Relaxed structures: Au3CuIn2

In Au3CuIn2, one Au atom in 12 (next to 1 Au, 4 Cu and 5 In) was replaced by Ag or Hg. All runs used one cell of 24 atoms, in which the atoms and the lattice relaxed.

Au3CuIn2 (P4mm), relaxed in r2SCAN:
{"group": "P4mm", "cell": {"a": 3.595, "c": 8.49}, "sites": [["Au", "1a", 0, 0, 0.3483], ["Au", "1b", 0.5, 0.5, 0.1615], ["Au", "1b", 0.5, 0.5, 0.8178], ["Cu", "1a", 0, 0, 0.6745], ["In", "1a", 0, 0, 0.9967], ["In", "1b", 0.5, 0.5, 0.5013]]}

Au3CuIn2 (P4mm), relaxed in PBEsol:
{"group": "P4mm", "cell": {"a": 3.544, "c": 8.487}, "sites": [["Au", "1a", 0, 0, 0.3449], ["Au", "1b", 0.5, 0.5, 0.1638], ["Au", "1b", 0.5, 0.5, 0.819], ["Cu", "1a", 0, 0, 0.6735], ["In", "1a", 0, 0, 0.9958], ["In", "1b", 0.5, 0.5, 0.503]]}

Ag substituting for Au (next to 1 Au, 4 Cu and 5 In) in Au3CuIn2 (P4mm), 1 in 12, relaxed in r2SCAN:
{"group": "I4mm", "cell": {"a": 7.188, "c": 17.012}, "sites": [["Ag", "2a", 0, 0, 0.3403], ["Au", "2a", 0, 0, 0.1714], ["Au", "2a", 0, 0, 0.6687], ["Au", "2a", 0, 0, 0.8418], ["Au", "4b", 0, 0.5, 0.1685], ["Au", "4b", 0, 0.5, 0.3411], ["Au", "8c", 0.2499, 0.2499, 0.0758], ["Cu", "8c", 0.2488, 0.2488, 0.913], ["In", "2a", 0, 0, 0.0003], ["In", "2a", 0, 0, 0.4985], ["In", "4b", 0, 0.5, 0.4992], ["In", "8c", 0.2487, 0.2487, 0.7516]]}

Ag substituting for Au (next to 1 Au, 4 Cu and 5 In) in Au3CuIn2 (P4mm), 1 in 12, relaxed in PBEsol:
{"group": "I4mm", "cell": {"a": 7.084, "c": 16.994}, "sites": [["Ag", "2a", 0, 0, 0.3395], ["Au", "2a", 0, 0, 0.1698], ["Au", "2a", 0, 0, 0.6675], ["Au", "2a", 0, 0, 0.8411], ["Au", "4b", 0, 0.5, 0.1674], ["Au", "4b", 0, 0.5, 0.3405], ["Au", "8c", 0.2499, 0.2499, 0.5776], ["Cu", "8c", 0.2492, 0.2492, 0.9135], ["In", "2a", 0, 0, 0.4973], ["In", "2a", 0, 0, 0.9994], ["In", "4b", 0, 0.5, 0.4984], ["In", "8c", 0.249, 0.249, 0.7521]]}

Hg substituting for Au (next to 1 Au, 4 Cu and 5 In) in Au3CuIn2 (P4mm), 1 in 12, relaxed in r2SCAN:
24
Lattice="5.1448 5.1459 0 -5.1448 5.1459 0 5.1448 0 8.4439" pbc="T T T"
In 2.572 2.624 0
In 0.051 5.146 -0.001
In 5.094 5.146 -0.001
In 2.572 7.668 0
Au 0 2.573 1.53
Au 2.572 5.146 1.546
Au 0 7.719 1.53
Hg -2.572 5.146 1.566
Cu 2.572 2.653 2.753
Cu 0.08 5.146 2.753
Cu 5.065 5.146 2.753
Cu 2.572 7.639 2.753
In 0 2.573 4.214
In 2.572 5.146 4.244
In 0 7.719 4.214
In 7.717 5.146 4.288
Au 2.572 2.586 5.49
Au 0.013 5.146 5.49
Au 5.132 5.146 5.49
Au 2.572 7.706 5.49
Au 5.145 2.573 7.075
Au 2.572 5.146 7.11
Au 7.717 5.146 7.076
Au 5.145 7.719 7.075

Hg substituting for Au (next to 1 Au, 4 Cu and 5 In) in Au3CuIn2 (P4mm), 1 in 12, relaxed in PBEsol:
24
Lattice="5.0683 5.0689 0 -5.0683 5.0689 0 5.0683 0 8.4376" pbc="T T T"
In 2.534 2.583 0.011
In 0.049 5.069 0.011
In 5.02 5.069 0.011
In 2.534 7.555 0.011
Au 0 2.534 1.516
Hg -2.534 5.069 1.55
Au 2.534 5.069 1.531
Au 0 7.603 1.516
Cu 2.534 2.598 2.764
Cu 0.063 5.069 2.765
Cu 5.005 5.069 2.765
Cu 2.534 7.54 2.764
In 0 2.534 4.194
In 2.534 5.069 4.219
In 0 7.603 4.194
In 7.602 5.069 4.26
Au 2.534 2.549 5.52
Au 0.014 5.069 5.52
Au 5.054 5.069 5.52
Au 2.534 7.589 5.52
Au 5.068 2.534 7.046
Au 7.602 5.069 7.042
Au 5.068 7.603 7.046
Au 2.534 5.069 7.077
